Relaxed structures: TiMoCu2

Films of TiMoCu2 were cut with (010) or (100) faces. Each has the bulk's composition, and bare surfaces. Indices refer to the conventional cell of the ordered crystal (Pmn21). The in-plane lattice was held at the bulk's, and all atoms relaxed.

The (010) surface of TiMoCu2 (Pmn21), 9.6 Å film, relaxed in PBE (Quantum ESPRESSO):
16
Lattice="5.3067 0 0 0 4.4063 0 0 0 21.32" pbc="T T F"
Cu 1.844 0 6.707
Ti 4.566 0 6.718
Cu 0.479 2.203 7.288
Mo 3.046 2.203 7.618
Mo 3.479 0 8.907
Cu 0.845 0 9.038
Ti 4.835 2.203 9.846
Cu 2.132 2.203 10.036
Cu 4.786 0 11.284
Ti 2.182 0 11.474
Cu 3.498 2.203 12.282
Mo 0.826 2.203 12.413
Mo 0.393 0 13.702
Cu 3.132 0 14.032
Ti 1.913 2.203 14.602
Cu 4.497 2.203 14.613
